Relaxed structures: Hf2Au3Ga3

A uniaxial stress strained Hf2Au3Ga3 along [001]. Positive strain is tensile. Indices refer to the conventional cell of the ordered crystal (Amm2). On the hexagonal axes of the simpler crystal in which Ga and Au aren't told apart, [001] is of the type <10-10>. The atoms and the rest of the lattice relaxed, so that the only stress is the imposed one.

Hf2Au3Ga3 (Amm2), -0.8% uniaxial strain along [001], relaxed in PBEsol (VASP):
{"group": "Amm2", "cell": {"a": 4.638, "b": 5.963, "c": 9.906}, "sites": [["Au", "2b", 0.5, 0, 0.1768], ["Au", "4d", 0, 0.2471, 0.5782], ["Ga", "2a", 0, 0, 0.8334], ["Ga", "4e", 0.5, 0.2355, 0.9191], ["Hf", "2a", 0, 0, 0.3317], ["Hf", "2b", 0.5, 0, 0.6636]]}

Hf2Au3Ga3 (Amm2), -1.6% uniaxial strain along [001], relaxed in PBEsol (VASP):
{"group": "Amm2", "cell": {"a": 4.646, "b": 5.994, "c": 9.826}, "sites": [["Au", "2b", 0.5, 0, 0.1774], ["Au", "4d", 0, 0.2481, 0.5789], ["Ga", "2a", 0, 0, 0.8329], ["Ga", "4e", 0.5, 0.234, 0.9185], ["Hf", "2a", 0, 0, 0.333], ["Hf", "2b", 0.5, 0, 0.662]]}

Hf2Au3Ga3 (Amm2), -2.4% uniaxial strain along [001], relaxed in PBEsol (VASP):
{"group": "Amm2", "cell": {"a": 4.653, "b": 6.026, "c": 9.746}, "sites": [["Au", "2b", 0.5, 0, 0.178], ["Au", "4d", 0, 0.2491, 0.5796], ["Ga", "2a", 0, 0, 0.8324], ["Ga", "4e", 0.5, 0.2326, 0.9178], ["Hf", "2a", 0, 0, 0.3345], ["Hf", "2b", 0.5, 0, 0.6604]]}

Hf2Au3Ga3 (Amm2), -2.4% uniaxial strain along [001], other dimensions held, relaxed in PBEsol (VASP):
{"group": "Amm2", "cell": {"a": 4.63, "b": 5.937, "c": 9.746}, "sites": [["Au", "2b", 0.5, 0, 0.1764], ["Au", "4d", 0, 0.2482, 0.579], ["Ga", "2a", 0, 0, 0.8332], ["Ga", "4e", 0.5, 0.2345, 0.9184], ["Hf", "2a", 0, 0, 0.3329], ["Hf", "2b", 0.5, 0, 0.6627]]}
